Relaxed structures: Sr3As2

In Sr3As2, one As atom in 14 was replaced by Ge, Se or Sn. All runs used one cell of 35 atoms, in which the atoms and the lattice relaxed.

Sr3As2 (C2/m), relaxed in r2SCAN:
{"group": "C2/m", "cell": {"a": 7.568, "b": 14.595, "c": 4.612, "beta": 127.54}, "sites": [["As", "4h", 0, 0.1485, 0.5], ["Sr", "2a", 0, 0, 0], ["Sr", "4g", 0, 0.2899, 0]]}

Sr3As2 (C2/m), relaxed in PBEsol:
{"group": "C2/m", "cell": {"a": 7.498, "b": 14.35, "c": 4.543, "beta": 127.27}, "sites": [["As", "4h", 0, 0.1488, 0.5], ["Sr", "2a", 0, 0, 0], ["Sr", "4g", 0, 0.2925, 0]]}

Sr3As2 (C2/m), relaxed in r2SCAN+rVV10:
{"group": "C2/m", "cell": {"a": 7.54, "b": 14.501, "c": 4.59, "beta": 127.49}, "sites": [["As", "4h", 0, 0.1486, 0.5], ["Sr", "2a", 0, 0, 0], ["Sr", "4g", 0, 0.2913, 0]]}

Ge substituting for As in Sr3As2 (C2/m), 1 in 14, spin-polarized, relaxed in r2SCAN:
35
Lattice="9.2834 6.018 0 2.32 -9.0258 -7.2551 -2.32 9.0258 -7.2551" pbc="T T T"
As 2.29 0.047 -12.329
As 6.969 6.029 -12.336
Sr 6.984 3.012 -11.484
Sr 2.311 3.02 -11.419
Sr 9.247 -0.003 -10.358
Sr 4.623 0.005 -10.282
Sr 0.009 6.018 -10.251
Sr 4.642 6.018 -10.301
Sr 9.275 6.017 -10.251
As 4.641 -3.019 -9.418
As 4.689 3.016 -9.424
As 9.303 2.991 -9.422
As 4.595 9.02 -9.424
As 0 3.009 -9.307
Sr 2.331 -3.043 -7.253
Sr 6.962 -3.008 -7.252
Sr 11.593 -2.973 -7.253
Sr 2.458 3.015 -7.26
Sr 7.013 2.994 -7.252
Sr 2.27 9.041 -7.252
Sr 6.826 9.02 -7.26
Ge 0 3.009 -5.245
As 4.635 -3.02 -5.081
As 4.715 3.01 -5.092
As 9.314 2.963 -5.074
As 4.569 9.026 -5.092
Sr 4.62 -0.003 -4.229
Sr 9.293 -0.01 -4.164
Sr 4.642 6.018 -4.22
Sr 9.279 5.965 -4.242
Sr 0.004 6.07 -4.242
Sr 2.357 3.013 -3.103
Sr 6.981 3.005 -3.027
As 2.3 0.019 -2.167
As 6.963 6.028 -2.163

Ge substituting for As in Sr3As2 (C2/m), 1 in 14, spin-polarized, relaxed in PBEsol:
35
Lattice="9.1407 5.9962 0 2.2814 -8.9886 -7.1099 -2.2814 8.9886 -7.1099" pbc="T T T"
As 2.256 0.048 -12.067
As 6.867 6.01 -12.073
Sr 6.887 3.003 -11.311
Sr 2.276 3.008 -11.234
Sr 9.114 -0.006 -10.095
Sr 4.558 0.005 -10.024
Sr 0.008 5.999 -9.987
Sr 4.571 5.995 -10.047
Sr 9.135 5.991 -9.987
As 4.63 3.004 -9.254
As 4.513 8.985 -9.254
As 4.568 -3.002 -9.237
As 9.165 2.975 -9.246
As 0.001 2.996 -9.102
Sr 2.294 -3.033 -7.105
Sr 6.853 -2.994 -7.102
Sr 11.411 -2.955 -7.105
Sr 2.44 3.009 -7.133
Sr 6.91 2.981 -7.107
Sr 2.233 9.008 -7.107
Sr 6.703 8.98 -7.133
Ge 0.001 2.996 -5.171
As 4.557 -3.009 -4.963
As 4.632 3 -4.98
As 9.168 2.952 -4.957
As 4.511 8.989 -4.98
Sr 4.537 -0.003 -4.201
Sr 9.13 5.94 -4.207
Sr 0.012 6.049 -4.207
Sr 4.571 5.995 -4.183
Sr 9.148 -0.008 -4.124
Sr 2.31 3.007 -2.986
Sr 6.866 2.995 -2.914
As 2.259 0.025 -2.136
As 6.856 6.002 -2.127

Ge substituting for As in Sr3As2 (C2/m), 1 in 14, spin-polarized, relaxed in r2SCAN+rVV10:
35
Lattice="9.2442 6.0008 0 2.3101 -8.9998 -7.2022 -2.3101 8.9998 -7.2022" pbc="T T T"
As 2.279 0.048 -12.234
As 6.94 6.013 -12.241
Sr 2.301 3.012 -11.353
Sr 6.957 3.004 -11.423
Sr 9.208 -0.004 -10.265
Sr 4.603 0.004 -10.185
Sr 0.009 6.002 -10.152
Sr 4.622 6 -10.206
Sr 9.236 5.999 -10.152
As 4.621 -3.011 -9.352
As 4.674 3.007 -9.362
As 9.267 2.981 -9.358
As 4.571 8.994 -9.362
As 0 3 -9.234
Sr 2.3 -8.962 -7.199
Sr 2.321 -3.038 -7.199
Sr 6.932 -2.999 -7.197
Sr 2.453 3.008 -7.21
Sr 6.987 2.983 -7.199
Sr 2.258 9.018 -7.199
Sr 6.791 8.993 -7.21
Ge 0 3 -5.215
As 4.697 3.002 -5.051
As 4.547 8.999 -5.051
As 4.614 -3.012 -5.039
As 9.276 2.953 -5.032
Sr 4.598 -0.003 -4.221
Sr 9.254 -0.011 -4.151
Sr 9.239 5.947 -4.233
Sr 4.622 6 -4.21
Sr 0.006 6.054 -4.233
Sr 2.346 3.005 -3.063
Sr 6.952 2.997 -2.983
As 2.288 0.02 -2.156
As 6.933 6.012 -2.15

Se substituting for As in Sr3As2 (C2/m), 1 in 14, spin-polarized, relaxed in r2SCAN:
35
Lattice="9.1884 6.0348 0 2.3062 -9.0661 -7.2373 -2.3062 9.0661 -7.2373" pbc="T T T"
As 2.304 0 -12.303
As 6.895 6.051 -12.309
Sr 2.289 3.017 -11.462
Sr 6.894 3.028 -11.49
Sr 4.61 -0.003 -10.24
Sr 9.155 -0.006 -10.199
Sr -0.001 6.043 -10.227
Sr 4.592 6.039 -10.242
Sr 9.184 6.035 -10.227
As 4.592 -3.044 -9.428
As 4.609 3.013 -9.414
As 9.205 2.993 -9.423
As 4.574 9.065 -9.414
As -0.003 3.021 -9.334
Sr 2.366 3.024 -7.282
Sr 6.817 9.053 -7.282
Sr 2.302 -3.015 -7.233
Sr 6.898 -3.027 -7.237
Sr 6.897 3.031 -7.241
Sr 2.286 9.047 -7.241
Sr 6.881 15.092 -7.233
As 4.594 -3.04 -5.072
As 4.559 3.013 -5.071
As 9.185 3.011 -5.066
As 4.624 9.065 -5.071
Se -0.003 3.021 -5.037
Sr 4.595 -0.017 -4.253
Sr 4.592 6.039 -4.256
Sr 9.2 -0.006 -4.225
Sr 9.188 5.991 -4.227
Sr -0.005 6.087 -4.227
Sr 2.334 3.018 -2.962
Sr 6.88 3.014 -3.003
As 2.285 0.018 -2.185
As 6.898 6.055 -2.191

Se substituting for As in Sr3As2 (C2/m), 1 in 14, spin-polarized, relaxed in PBEsol:
35
Lattice="9.0653 6.0008 0 2.2693 -9.0057 -7.1067 -2.2693 9.0057 -7.1067" pbc="T T T"
Sr 9.064 5.997 -14.21
As 2.272 0.003 -12.077
As 6.803 6.014 -12.084
Sr 2.258 3 -11.29
Sr 6.797 3.012 -11.316
Sr 4.544 -0.001 -10.018
Sr 9.032 -0.001 -9.983
Sr 0.003 6.005 -10.011
Sr 4.532 6.002 -10.023
Sr 9.061 6 -10.011
As 4.525 -3.022 -9.263
As 9.079 2.98 -9.258
As -0.001 3.002 -9.174
As 4.545 2.997 -9.247
As 4.518 9.007 -9.247
Sr 2.269 -2.999 -7.103
Sr 6.801 -3.004 -7.109
Sr 2.326 2.997 -7.143
Sr 6.805 3.006 -7.109
Sr 2.259 8.998 -7.109
Sr 6.738 9.007 -7.143
As 4.53 -3.016 -4.978
As 4.501 2.996 -4.972
As 9.061 2.995 -4.971
As 4.563 9.008 -4.972
Se -0.001 3.002 -4.944
Sr 4.535 -0.013 -4.209
Sr 9.074 -0.002 -4.183
Sr -0.003 6.045 -4.188
Sr 4.532 6.002 -4.211
Sr 9.066 5.959 -4.188
Sr 2.301 3 -2.876
Sr 6.789 2.999 -2.911
As 2.254 0.019 -2.151
As 6.808 6.02 -2.156

Se substituting for As in Sr3As2 (C2/m), 1 in 14, spin-polarized, relaxed in r2SCAN+rVV10:
35
Lattice="9.1425 6.0159 0 2.2958 -9.0393 -7.1857 -2.2958 9.0393 -7.1857" pbc="T T T"
As 2.293 0.001 -12.213
As 6.86 6.032 -12.219
Sr 2.277 3.008 -11.399
Sr 6.858 3.018 -11.427
Sr 4.586 -0.004 -10.146
Sr 9.112 -0.007 -10.107
Sr -0.002 6.025 -10.136
Sr 4.568 6.02 -10.149
Sr 9.138 6.015 -10.136
As 4.568 -3.035 -9.365
As 9.159 2.985 -9.36
As -0.003 3.012 -9.269
As 4.584 3.004 -9.349
As 4.552 9.037 -9.349
Sr 2.291 -3.006 -7.182
Sr 6.864 -3.019 -7.187
Sr 2.348 3.015 -7.224
Sr 6.862 3.021 -7.189
Sr 2.275 9.02 -7.189
Sr 6.788 9.025 -7.224
Sr 6.846 15.047 -7.182
As 4.572 -3.031 -5.033
Se -0.003 3.012 -4.999
As 4.536 3.003 -5.03
As 9.139 3.001 -5.027
As 4.6 9.037 -5.03
Sr 4.575 -0.017 -4.242
Sr 9.156 -0.007 -4.214
Sr 4.568 6.02 -4.245
Sr 9.143 5.975 -4.221
Sr -0.006 6.066 -4.221
Sr 6.846 3.005 -2.961
Sr 2.32 3.008 -2.921
As 2.274 0.017 -2.174
As 6.864 6.037 -2.179

Sn substituting for As in Sr3As2 (C2/m), 1 in 14, spin-polarized, relaxed in r2SCAN:
35
Lattice="9.3366 6.0364 0 2.3303 -9.0488 -7.2703 -2.3303 9.0488 -7.2703" pbc="T T T"
As 7.018 6.054 -12.355
As 2.292 0.07 -12.336
Sr 2.342 -2.908 -11.474
Sr 7.062 3.026 -11.529
Sr 2.32 3.034 -11.433
Sr 7.019 9.036 -11.433
Sr 4.669 6.035 -10.353
Sr 4.652 0.019 -10.31
Sr 9.248 -0.007 -10.346
Sr 0.017 6.024 -10.25
Sr 9.322 6.046 -10.25
As 4.768 3.034 -9.489
As 4.571 9.036 -9.489
As 4.678 -3.009 -9.42
As 9.359 3.003 -9.429
As 0.001 3.017 -9.3
Sr 2.344 -3.054 -7.255
Sr 7 -3.014 -7.255
Sr 11.656 -2.974 -7.255
Sr 2.605 3.035 -7.337
Sr 7.08 3.02 -7.262
Sr 2.259 9.049 -7.262
Sr 6.734 9.034 -7.337
Sn 0.001 3.017 -5.374
As 4.651 -3.033 -5.085
As 4.768 3.024 -5.105
As 9.378 2.951 -5.066
As 4.571 9.045 -5.105
Sr 4.607 -0.005 -4.259
Sr 9.327 5.929 -4.204
Sr 4.669 6.035 -4.219
Sr 2.421 3.027 -3.076
Sr 7.017 3.002 -3.04
As 2.31 0.018 -2.159
As 6.991 6.03 -2.15

Sn substituting for As in Sr3As2 (C2/m), 1 in 14, spin-polarized, relaxed in r2SCAN+rVV10:
35
Lattice="9.2954 6.019 0 2.3195 -9.0219 -7.2155 -2.3195 9.0219 -7.2155" pbc="T T T"
As 6.989 6.037 -12.256
As 2.28 0.071 -12.238
Sr 7.037 3.016 -11.468
Sr 2.309 3.026 -11.364
Sr 4.649 6.017 -10.255
Sr 4.631 0.018 -10.21
Sr 9.209 -0.007 -10.249
Sr 0.017 6.007 -10.146
Sr 9.281 6.027 -10.146
As 4.658 -3.001 -9.351
As 4.754 3.024 -9.425
As 9.32 2.992 -9.363
As 4.544 9.01 -9.425
As 0.001 3.008 -9.224
Sr 2.598 3.03 -7.286
Sr 6.7 9.004 -7.286
Sr 2.309 -8.98 -7.2
Sr 2.333 -3.049 -7.2
Sr 6.968 -3.005 -7.197
Sr 7.05 3.01 -7.208
Sr 2.248 9.025 -7.208
Sn 0.001 3.008 -5.344
As 4.749 3.017 -5.063
As 4.549 9.017 -5.063
As 4.628 -3.024 -5.041
As 9.337 2.941 -5.023
Sr 4.581 -0.004 -4.252
Sr 9.284 5.911 -4.193
Sr 4.649 6.017 -4.208
Sr 0.014 6.123 -4.193
Sr 9.308 -0.013 -4.148
Sr 2.409 3.019 -3.034
Sr 6.987 2.994 -2.995
As 2.297 0.02 -2.147
As 6.96 6.013 -2.136
